Relaxed structures: Ti3Al

In Ti3Al, every Al atom was replaced by Si or Sn. Each began in the structure of Ti3Al, and the atoms and the lattice relaxed within its symmetry.

Ti3Al (Pmmn), relaxed in r2SCAN+D3(BJ)+SOC:
{"group": "Pmmn", "origin": 2, "cell": {"a": 4.62, "b": 5.548, "c": 5.086}, "sites": [["Al", "2b", 0.25, 0.75, 0.1659], ["Ti", "2a", 0.25, 0.25, 0.1391], ["Ti", "4e", 0.25, 0.0022, 0.6557]]}

Ti3Si (Pmmn), relaxed in r2SCAN+D3(BJ)+SOC:
{"group": "Pmmn", "origin": 2, "cell": {"a": 4.445, "b": 5.36, "c": 5.077}, "sites": [["Si", "2b", 0.25, 0.75, 0.174], ["Ti", "2a", 0.25, 0.25, 0.1186], ["Ti", "4e", 0.25, 0.0027, 0.6495]]}

Ti3Sn (Pmmn), relaxed in r2SCAN+D3(BJ)+SOC:
{"group": "Pmmn", "origin": 2, "cell": {"a": 4.721, "b": 5.67, "c": 5.223}, "sites": [["Sn", "2b", 0.25, 0.75, 0.1594], ["Ti", "2a", 0.25, 0.25, 0.1462], ["Ti", "4e", 0.25, 0.001, 0.6446]]}

Ti3Sn (Pmmn), held on the lattice of Ti3Al, relaxed in r2SCAN:
{"group": "Pmmn", "origin": 2, "cell": {"a": 4.649, "b": 5.586, "c": 5.124}, "sites": [["Sn", "2b", 0.25, 0.75, 0.159], ["Ti", "2a", 0.25, 0.25, 0.1464], ["Ti", "4e", 0.25, 0.0009, 0.6452]]}

Ti3Sn (Pmmn), held on the lattice of Ti3Al, relaxed in PBEsol:
{"group": "Pmmn", "origin": 2, "cell": {"a": 4.62, "b": 5.558, "c": 5.053}, "sites": [["Sn", "2b", 0.25, 0.75, 0.159], ["Ti", "2a", 0.25, 0.25, 0.149], ["Ti", "4e", 0.25, 0.0006, 0.6467]]}

Ti3Sn (Pmmn), held on the lattice of Ti3Al, relaxed in r2SCAN+D3(BJ)+SOC:
{"group": "Pmmn", "origin": 2, "cell": {"a": 4.618, "b": 5.547, "c": 5.088}, "sites": [["Sn", "2b", 0.25, 0.75, 0.159], ["Ti", "2a", 0.25, 0.25, 0.146], ["Ti", "4e", 0.25, 0.0008, 0.6454]]}
